Relaxed structures: MnFePtNi

In MnFePtNi, every Ni atom was replaced by Co or Pd. Each began in the structure of MnFePtNi, and the atoms and the lattice relaxed within its symmetry.

MnFePtNi (P4mm), spin-polarized, relaxed in PBEsol (GPAW):
{"group": "P4mm", "cell": {"a": 2.678, "c": 7.045}, "sites": [["Fe", "1a", 0, 0, 0.5183], ["Mn", "1a", 0, 0, 0.981], ["Ni", "1b", 0.5, 0.5, 0.7467], ["Pt", "1b", 0.5, 0.5, 0.2539]]}

MnFePtCo (P4mm), spin-polarized, relaxed in PBEsol (GPAW):
{"group": "P4mm", "cell": {"a": 2.832, "c": 6.324}, "sites": [["Co", "1b", 0.5, 0.5, 0.7438], ["Fe", "1a", 0, 0, 0.5273], ["Mn", "1a", 0, 0, 0.976], ["Pt", "1b", 0.5, 0.5, 0.2529]]}

MnFePtPd (P4mm), spin-polarized, not the ground state, relaxed in PBEsol (GPAW):
{"group": "P4mm", "cell": {"a": 2.756, "c": 7.3}, "sites": [["Fe", "1a", 0, 0, 0.5002], ["Mn", "1a", 0, 0, 0.9996], ["Pd", "1b", 0.5, 0.5, 0.7453], ["Pt", "1b", 0.5, 0.5, 0.2549]]}

MnFePtPd (P4mm), held on the lattice of MnFePtNi, spin-polarized, relaxed in PBEsol (GPAW):
{"group": "P4mm", "cell": {"a": 2.678, "c": 7.043}, "sites": [["Fe", "1a", 0, 0, 0.5018], ["Mn", "1a", 0, 0, 0.9981], ["Pd", "1b", 0.5, 0.5, 0.7464], ["Pt", "1b", 0.5, 0.5, 0.2536]]}
